Hf5AlPb2 (I4/mcm)

The starting structure is a calculated one from the Materials Cloud three-dimensional crystals database, as copied in the data set Massive Atomic Diversity.

Method
We optimised the atoms and lattice with plane-wave r2SCAN in our DFT code, keeping the symmetry. We then ran the hybrid HSE06 (our DFT code) on the result. For comparison we relaxed it with PBEsol (our DFT code) and the machine-learned potential PET-MAD-S 1.6.

Computing times, on virtual CPUs of a shared AMD EPYC server
Method | k-points | One run
r2SCAN (our DFT code) | 6×6×6 | 2.2 min on 4 CPUs
r2SCAN (VASP) | 6×6×6 | not given
PBEsol (our DFT code) | 6×6×6 | 2.1 min on 1 CPU
HSE06 (our DFT code) | 6×6×6 | 82 s on 16 CPUs
HSE03 (our DFT code) | 6×6×6 | 76 s on 16 CPUs
PET-MAD-S 1.6 | n/a | under 1 s on 1 CPU
One run is the wall time to compute the 16-atom cell from scratch, at fixed geometry with those k-points, plus any analysis of its bands, orbitals and charges, which differs between methods.

HSE06 tends to make a metal's bands too wide and its moments too large, so a GGA is often nearer to measurement. The density of states is a broadened average over interpolated bands, and can be 20% or more from the value at the Fermi level itself.

Structure
data_Hf5AlPb2
_symmetry_space_group_name_H-M 'I4/mcm'
_symmetry_Int_Tables_number 140
_cell_length_a 11.133
_cell_length_b 11.133
_cell_length_c 5.556
_cell_angle_alpha 90
_cell_angle_beta 90
_cell_angle_gamma 90
loop_
_atom_site_label
_atom_site_fract_x
_atom_site_fract_y
_atom_site_fract_z
Al1 0 0 0.25
Hf1 0 0.5 0.25
Hf2 0.0746 0.2134 0
Pb1 0.3344 0.1656 0

Properties
Formation energy (eV/atom): r2SCAN gives −0.265, PBEsol gives −0.230, PET-MAD-S 1.6 gives −0.265
Volume per atom (Å³): r2SCAN gives 21.52, PBEsol gives 21.04, PET-MAD-S 1.6 gives 21.50
Bulk modulus (GPa): PBEsol gives 118, PET-MAD-S 1.6 gives 102
Density of states within 0.4 eV of E_F (states/eV per atom): r2SCAN gives 0.75, HSE06 gives 0.61, PBEsol gives 0.83
Shear modulus (GPa): PBEsol gives 57, PET-MAD-S 1.6 gives 54
Debye temperature from elasticity (K): PBEsol gives 250, PET-MAD-S 1.6 gives 244

It has no band gap in r2SCAN, and the states at the Fermi level are mainly Hf d. It has none in HSE06 or HSE03 either.

Stability
At 0 K, PBEsol finds no imaginary vibration at the zone centre.